Relaxed structures: LaCu2Sb2Se2O4

In LaCu2Sb2Se2O4, one Cu atom in 6 was replaced by Ni, Ag or Cd. All runs used one cell of 33 atoms, in which the atoms and the lattice relaxed.

LaCu2Sb2Se2O4 (Fmmm), relaxed in r2SCAN+rVV10:
{"group": "Fmmm", "cell": {"a": 5.435, "b": 5.437, "c": 24.721}, "sites": [["Cu", "8f", 0.25, 0.25, 0.25], ["La", "4a", 0, 0, 0], ["O", "16j", 0.25, 0.25, 0.0629], ["Sb", "8i", 0, 0, 0.3964], ["Se", "8i", 0, 0, 0.1891]]}

LaCu2Sb2Se2O4 (started in Fmmm), relaxed in rVV10 (doubtful: it relaxed to a cell whose proportions differ from the given one's by over 8%):
{"group": "I4/mmm", "cell": {"a": 3.924, "c": 25.216}, "sites": [["Cu", "4d", 0, 0.5, 0.25], ["La", "2a", 0, 0, 0], ["O", "8g", 0, 0.5, 0.0617], ["Sb", "4e", 0, 0, 0.3979], ["Se", "4e", 0, 0, 0.1889]]}

Ni substituting for Cu in LaCu2Sb2Se2O4 (Fmmm), 1 in 6, spin-polarized, relaxed in r2SCAN+rVV10:
{"group": "F222", "cell": {"a": 5.434, "b": 16.299, "c": 24.739}, "sites": [["Cu", "4b", 0, 0, 0.5], ["Cu", "8f", 0, 0.166, 0.5], ["Cu", "8f", 0, 0.1683, 0], ["La", "4c", 0.25, 0.25, 0.25], ["La", "8i", 0.25, 0.0834, 0.75], ["Ni", "4a", 0, 0, 0], ["O", "8g", 0, 0, 0.1863], ["O", "8g", 0, 0, 0.3121], ["O", "16k", 0.0058, 0.1653, 0.1868], ["O", "16k", 0.0066, 0.1682, 0.6876], ["Sb", "8h", 0.25, 0.25, 0.6464], ["Sb", "16k", 0.2484, 0.0831, 0.1463], ["Se", "8h", 0.25, 0.25, 0.0614], ["Se", "16k", 0.2407, 0.0808, 0.94]]}

Ni substituting for Cu in LaCu2Sb2Se2O4 (Fmmm), 1 in 6, spin-polarized, relaxed in rVV10 (doubtful: it relaxed to a cell whose proportions differ from the given one's by over 8%):
{"group": "F222", "cell": {"a": 5.549, "b": 16.631, "c": 25.208}, "sites": [["Cu", "4b", 0, 0, 0.5], ["Cu", "8f", 0, 0.1666, 0.5], ["Cu", "8f", 0, 0.1683, 0], ["La", "4c", 0.25, 0.25, 0.25], ["La", "8i", 0.25, 0.0833, 0.75], ["Ni", "4a", 0, 0, 0], ["O", "8g", 0, 0, 0.1878], ["O", "8g", 0, 0, 0.3112], ["O", "16k", 0.003, 0.1659, 0.1881], ["O", "16k", 0.0041, 0.1675, 0.6885], ["Sb", "8h", 0.25, 0.25, 0.6478], ["Sb", "16k", 0.249, 0.0832, 0.1477], ["Se", "8h", 0.25, 0.25, 0.0619], ["Se", "16k", 0.2394, 0.0799, 0.9403]]}

Ag substituting for Cu in LaCu2Sb2Se2O4 (Fmmm), 1 in 6, relaxed in r2SCAN+rVV10 (doubtful: the cells may differ in a second way, such as a distortion that only some of them made, so their differences needn't come from the stated change):
{"group": "F222", "cell": {"a": 5.531, "b": 17.04, "c": 24.322}, "sites": [["Ag", "4a", 0, 0, 0], ["Cu", "4b", 0, 0, 0.5], ["Cu", "8f", 0, 0.1682, 0], ["Cu", "8f", 0, 0.1719, 0.5], ["La", "4c", 0.25, 0.25, 0.25], ["La", "8i", 0.25, 0.0882, 0.75], ["O", "8g", 0, 0, 0.1895], ["O", "8g", 0, 0, 0.3192], ["O", "16k", 0.0694, 0.1852, 0.807], ["O", "16k", 0.0744, 0.1484, 0.3081], ["Sb", "8h", 0.25, 0.25, 0.6421], ["Sb", "16k", 0.2377, 0.0734, 0.3564], ["Se", "8h", 0.25, 0.25, 0.0609], ["Se", "16k", 0.2221, 0.0901, 0.5625]]}

Ag substituting for Cu in LaCu2Sb2Se2O4 (Fmmm), 1 in 6, relaxed in rVV10 (doubtful: it relaxed to a cell whose proportions differ from the given one's by over 8%):
{"group": "F222", "cell": {"a": 5.572, "b": 16.722, "c": 25.332}, "sites": [["Ag", "4b", 0, 0, 0.5], ["Cu", "4a", 0, 0, 0], ["Cu", "8f", 0, 0.1674, 0.5], ["Cu", "8f", 0, 0.169, 0], ["La", "4d", 0.25, 0.25, 0.75], ["La", "8i", 0.25, 0.0834, 0.25], ["O", "8g", 0, 0, 0.1876], ["O", "8g", 0, 0, 0.3102], ["O", "16k", 0.0079, 0.1686, 0.3106], ["O", "16k", 0.0091, 0.1647, 0.8115], ["Sb", "8h", 0.25, 0.25, 0.1487], ["Sb", "16k", 0.2477, 0.0833, 0.8514], ["Se", "8h", 0.25, 0.25, 0.5609], ["Se", "16k", 0.2282, 0.0902, 0.0637]]}

Cd substituting for Cu in LaCu2Sb2Se2O4 (Fmmm), 1 in 6, relaxed in r2SCAN+rVV10:
{"group": "F222", "cell": {"a": 5.477, "b": 16.468, "c": 24.841}, "sites": [["Cd", "4b", 0, 0, 0.5], ["Cu", "4a", 0, 0, 0], ["Cu", "8f", 0, 0.17, 0], ["Cu", "8f", 0, 0.1711, 0.5], ["La", "4d", 0.25, 0.25, 0.75], ["La", "8i", 0.25, 0.0834, 0.25], ["O", "8g", 0, 0, 0.1869], ["O", "8g", 0, 0, 0.3114], ["O", "16k", 0.0058, 0.1681, 0.3117], ["O", "16k", 0.0067, 0.1651, 0.8124], ["Sb", "8h", 0.25, 0.25, 0.1477], ["Sb", "16k", 0.2487, 0.0834, 0.8521], ["Se", "8h", 0.25, 0.25, 0.5616], ["Se", "16k", 0.23, 0.0906, 0.0637]]}

Cd substituting for Cu in LaCu2Sb2Se2O4 (Fmmm), 1 in 6, relaxed in rVV10 (doubtful: it relaxed to a cell whose proportions differ from the given one's by over 8%):
{"group": "F222", "cell": {"a": 5.59, "b": 16.788, "c": 25.353}, "sites": [["Cd", "4b", 0, 0, 0.5], ["Cu", "4a", 0, 0, 0], ["Cu", "8f", 0, 0.1693, 0], ["Cu", "8f", 0, 0.1714, 0.5], ["La", "4d", 0.25, 0.25, 0.75], ["La", "8i", 0.25, 0.0833, 0.25], ["O", "8g", 0, 0, 0.1884], ["O", "8g", 0, 0, 0.3105], ["O", "16k", 0.0037, 0.1676, 0.3107], ["O", "16k", 0.0046, 0.1656, 0.8111], ["Sb", "8h", 0.25, 0.25, 0.1493], ["Sb", "16k", 0.2491, 0.0835, 0.8507], ["Se", "8h", 0.25, 0.25, 0.5617], ["Se", "16k", 0.2307, 0.0908, 0.064]]}
